Relaxed structures: Pt9CuSn2

One point defect at a time was put into Pt9CuSn2: Sn vacancy; Cu-on-Pt antisite (site 3 of 4); O interstitial. The perfect cell has 24 atoms. Its lattice was held, and the atoms relaxed.

Pt9CuSn2 (P4/mmm), relaxed in r2SCAN:
{"group": "P4/mmm", "cell": {"a": 3.971, "c": 11.932}, "sites": [["Cu", "1c", 0.5, 0.5, 0], ["Pt", "1a", 0, 0, 0], ["Pt", "2e", 0, 0.5, 0.5], ["Pt", "2g", 0, 0, 0.3306], ["Pt", "4i", 0, 0.5, 0.157], ["Sn", "2h", 0.5, 0.5, 0.3241]]}

Pt9CuSn2 (P4/mmm), relaxed in PBEsol:
{"group": "P4/mmm", "cell": {"a": 3.95, "c": 11.876}, "sites": [["Cu", "1c", 0.5, 0.5, 0], ["Pt", "1a", 0, 0, 0], ["Pt", "2e", 0, 0.5, 0.5], ["Pt", "2g", 0, 0, 0.3305], ["Pt", "4i", 0, 0.5, 0.1568], ["Sn", "2h", 0.5, 0.5, 0.3242]]}

A neutral Sn vacancy in Pt9CuSn2 (P4/mmm), 24-atom cell, relaxed in r2SCAN:
{"group": "I4mm", "cell": {"a": 5.615, "c": 23.864}, "sites": [["Cu", "2a", 0, 0, 0.0024], ["Cu", "2a", 0, 0, 0.502], ["Pt", "4b", 0, 0.5, 0.0017], ["Pt", "4b", 0, 0.5, 0.1649], ["Pt", "4b", 0, 0.5, 0.3336], ["Pt", "8c", 0.247, 0.247, 0.0815], ["Pt", "8c", 0.2475, 0.2475, 0.247], ["Pt", "8c", 0.2493, 0.2493, 0.9215], ["Sn", "2a", 0, 0, 0.3357], ["Sn", "2a", 0, 0, 0.663], ["Sn", "2a", 0, 0, 0.834]]}

A neutral Sn vacancy in Pt9CuSn2 (P4/mmm), 24-atom cell, relaxed in PBEsol:
{"group": "I4mm", "cell": {"a": 5.586, "c": 23.751}, "sites": [["Cu", "2a", 0, 0, 0.0023], ["Cu", "2a", 0, 0, 0.5023], ["Pt", "4b", 0, 0.5, 0.0017], ["Pt", "4b", 0, 0.5, 0.1648], ["Pt", "4b", 0, 0.5, 0.3337], ["Pt", "8c", 0.2466, 0.2466, 0.0815], ["Pt", "8c", 0.247, 0.247, 0.2468], ["Pt", "8c", 0.2492, 0.2492, 0.9217], ["Sn", "2a", 0, 0, 0.3359], ["Sn", "2a", 0, 0, 0.6629], ["Sn", "2a", 0, 0, 0.8338]]}

A neutral Cu-on-Pt antisite (site 3 of 4) in Pt9CuSn2 (P4/mmm), 24-atom cell, relaxed in r2SCAN:
{"group": "I4mm", "cell": {"a": 5.615, "c": 23.864}, "sites": [["Cu", "2a", 0, 0, 0.1662], ["Cu", "4b", 0, 0.5, 0.0008], ["Pt", "2a", 0, 0, 0.0005], ["Pt", "2a", 0, 0, 0.333], ["Pt", "2a", 0, 0, 0.5009], ["Pt", "2a", 0, 0, 0.6647], ["Pt", "2a", 0, 0, 0.8352], ["Pt", "8c", 0.247, 0.247, 0.0803], ["Pt", "8c", 0.2489, 0.2489, 0.2477], ["Pt", "8c", 0.2493, 0.2493, 0.4216], ["Sn", "4b", 0, 0.5, 0.1623], ["Sn", "4b", 0, 0.5, 0.3374]]}

A neutral Cu-on-Pt antisite (site 3 of 4) in Pt9CuSn2 (P4/mmm), 24-atom cell, relaxed in PBEsol:
{"group": "I4mm", "cell": {"a": 5.586, "c": 23.751}, "sites": [["Cu", "2a", 0, 0, 0.1661], ["Cu", "4b", 0, 0.5, 0.0007], ["Pt", "2a", 0, 0, 0.0005], ["Pt", "2a", 0, 0, 0.3332], ["Pt", "2a", 0, 0, 0.5009], ["Pt", "2a", 0, 0, 0.6647], ["Pt", "2a", 0, 0, 0.8352], ["Pt", "8c", 0.2472, 0.2472, 0.08], ["Pt", "8c", 0.2489, 0.2489, 0.2479], ["Pt", "8c", 0.2493, 0.2493, 0.4218], ["Sn", "4b", 0, 0.5, 0.1623], ["Sn", "4b", 0, 0.5, 0.3374]]}

A neutral O interstitial in Pt9CuSn2 (P4/mmm), 24-atom cell, relaxed in r2SCAN:
25
Lattice="-3.9706 3.9706 0 -3.9706 -3.9706 0 3.9706 0 11.9321" pbc="T T T"
Cu -5.895 -2.004 0.01
Pt -7.885 -0.023 0.017
Pt -3.935 -0.044 0.004
Cu -5.913 1.949 0.01
Pt -1.992 -0.026 1.792
Pt -3.917 1.899 1.792
Pt -3.954 -2.039 1.897
Pt -5.931 -0.063 1.897
Sn -1.912 -1.991 3.64
Pt -0.125 -0.205 3.781
Sn -2.016 1.875 3.853
Pt -4.049 -0.158 4.057
O -2.964 -3.044 5.049
Pt -1.949 -0.015 5.942
Pt -3.906 1.942 5.942
Pt -0.042 2.063 6.294
Pt -1.828 3.849 6.294
Sn -1.882 -1.961 8.121
Pt 0.04 -0.04 8.08
Pt -3.801 0.09 8.119
Sn -1.93 1.961 8.24
Pt 0.055 -1.996 10.136
Pt -1.916 -0.025 10.136
Pt 2.056 -0.001 10.092
Pt 0.078 1.977 10.092

A neutral O interstitial in Pt9CuSn2 (P4/mmm), 24-atom cell, relaxed in PBEsol:
25
Lattice="-3.95 3.95 0 -3.95 -3.95 0 3.95 0 11.8756" pbc="T T T"
Cu -5.868 -1.997 0.007
Pt -7.848 -0.027 0.017
Pt -3.918 -0.047 0.003
Cu -5.885 1.936 0.013
Pt -1.981 -0.024 1.782
Pt -3.895 1.89 1.782
Pt -3.933 -2.026 1.882
Pt -5.897 -0.062 1.882
Sn -1.896 -1.975 3.632
Pt -0.115 -0.194 3.746
Sn -1.992 1.879 3.85
Pt -4.008 -0.137 4.031
O -2.962 -3.041 5.024
Pt -1.932 -0.013 5.922
Pt -3.884 1.939 5.922
Pt -0.028 2.06 6.26
Pt -1.811 3.843 6.26
Pt 0.042 -0.037 8.042
Sn -1.873 -1.952 8.087
Pt -3.803 0.068 8.092
Sn -1.933 1.938 8.183
Pt 2.038 -0.01 10.049
Pt 0.069 1.959 10.049
Pt 0.051 -1.992 10.089
Pt -1.913 -0.028 10.089
